Crystal record: BaAlGaO4 (P63)

BaAlGaO4 was built from BaAl2O4 (P6322) by replacing 50% of the Al by Ga in an ordered pattern.

Our DFT code relaxed the cell in HSE06, with our DFT code's soft PAW datasets, plane waves to 420 eV, Gaussian smearing of 0.02 eV. A copy was also relaxed with r2SCAN (our DFT code).

Computing times, on virtual CPUs of a shared AMD EPYC server
Method | k-points | One run
HSE06 (our DFT code) | 5×5×3 | 1.8 min on 2 CPUs
HSE06 (VASP) | 3×3×2 | not given
r2SCAN (our DFT code) | 5×5×3 | 53 s on 1 CPU
LAK (VASP) | 5×5×3 | not given
M08-SO (VASP) | 3×3×2 | not given
One run is the wall time to compute the 14-atom cell from scratch, at fixed geometry with those k-points, plus any analysis of its bands, orbitals and charges, which differs between methods. Semilocal runs correct the energies, forces and stresses of HSE06 (VASP) for a coarse k-mesh, and a single run's time leaves them out.

A machine-learned potential finds that this structure, once disturbed, distorts and gains at least 10 meV per atom.

The crystal is hexagonal (P63). Its primitive cell in extended XYZ format, in Å:
14
Lattice="5.2663 0 0 -2.6332 4.5608 0 0 0 9.0004" pbc="T T T"
O 0 3.041 2.22
O 2.633 1.52 6.72
O 0.823 4.51 8.997
O 1.772 2.968 4.497
O -1.684 3.019 8.997
O 1.81 0.051 4.497
O 0.861 1.593 8.997
O 4.317 1.542 4.497
Al 0 3.041 0.485
Al 2.633 1.52 4.986
Ga 0 3.041 4.045
Ga 2.633 1.52 8.545
Ba 0 0 2.26
Ba 0 0 6.76

At 0 K, PBEsol in our DFT code finds it unstable, with imaginary vibration at the zone centre (down to 57i cm⁻¹).

Band gap (eV): HSE06 gives 5.25, r2SCAN gives 4.18
Formation energy (eV/atom): HSE06 gives −2.728, r2SCAN gives −2.873
Volume per atom (Å³): HSE06 gives 15.44, r2SCAN gives 15.40
Harmonic-mean electron mass (m_e): r2SCAN gives 0.433

In HSE06 the gap is indirect; the valence edge is mainly O p. M08-SO typically makes a semiconductor's gap 1.7 eV too wide. The hybrid M08-SO in the program VASP disagrees on the band gap, giving 7.25 eV.

The measured lattice constant a is 5.2788 Å (Kahlenberg et al., 2002; on samples of about this composition whose sites are disordered), while HSE06 gives 5.266 Å for the parent's cell size. The measured lattice constant c is 8.7835 Å (Kahlenberg et al., 2002; on samples of about this composition whose sites are disordered), while HSE06 gives 9.000 Å for the parent's cell size.